Relaxed structures: Nb2InC

In Nb2InC, one C atom in 8 was replaced by B or N. All runs used one cell of 32 atoms, in which the atoms and the lattice relaxed.

B substituting for C in Nb2InC (P63/mmc), 1 in 8, relaxed in r2SCAN (VASP):
{"group": "P-3m1", "cell": {"a": 6.383, "c": 14.431}, "sites": [["B", "1a", 0, 0, 0], ["C", "1b", 0, 0, 0.5], ["C", "3e", 0, 0.5, 0], ["C", "3f", 0, 0.5, 0.5], ["In", "2d", "1/3", "2/3", 0.2517], ["In", "6i", 0.1669, 0.3338, 0.7497], ["Nb", "2d", "1/3", "2/3", 0.5817], ["Nb", "2d", "1/3", "2/3", 0.9178], ["Nb", "6i", 0.1665, 0.333, 0.4179], ["Nb", "6i", 0.1687, 0.3374, 0.0836]]}

B substituting for C in Nb2InC (P63/mmc), 1 in 8, relaxed in PBEsol (VASP):
{"group": "P-3m1", "cell": {"a": 6.336, "c": 14.317}, "sites": [["B", "1a", 0, 0, 0], ["C", "1b", 0, 0, 0.5], ["C", "3e", 0, 0.5, 0], ["C", "3f", 0, 0.5, 0.5], ["In", "2d", "1/3", "2/3", 0.2518], ["In", "6i", 0.1669, 0.3337, 0.7498], ["Nb", "2d", "1/3", "2/3", 0.5819], ["Nb", "2d", "1/3", "2/3", 0.9178], ["Nb", "6i", 0.1665, 0.333, 0.4178], ["Nb", "6i", 0.169, 0.338, 0.0837]]}

N substituting for C in Nb2InC (P63/mmc), 1 in 8, relaxed in r2SCAN (VASP):
{"group": "P-3m1", "cell": {"a": 6.356, "c": 14.427}, "sites": [["C", "1b", 0, 0, 0.5], ["C", "3e", 0, 0.5, 0], ["C", "3f", 0, 0.5, 0.5], ["In", "2d", "1/3", "2/3", 0.2488], ["In", "6i", 0.1666, 0.3333, 0.75], ["N", "1a", 0, 0, 0], ["Nb", "2d", "1/3", "2/3", 0.5827], ["Nb", "2d", "1/3", "2/3", 0.9175], ["Nb", "6i", 0.1665, 0.333, 0.0823], ["Nb", "6i", 0.1668, 0.3337, 0.4174]]}

N substituting for C in Nb2InC (P63/mmc), 1 in 8, relaxed in PBEsol (VASP):
{"group": "P-3m1", "cell": {"a": 6.311, "c": 14.308}, "sites": [["C", "1b", 0, 0, 0.5], ["C", "3e", 0, 0.5, 0], ["C", "3f", 0, 0.5, 0.5], ["In", "2d", "1/3", "2/3", 0.2488], ["In", "6i", 0.1666, 0.3333, 0.75], ["N", "1a", 0, 0, 0], ["Nb", "2d", "1/3", "2/3", 0.5827], ["Nb", "2d", "1/3", "2/3", 0.9174], ["Nb", "6i", 0.1663, 0.3325, 0.0823], ["Nb", "6i", 0.1668, 0.3337, 0.4174]]}
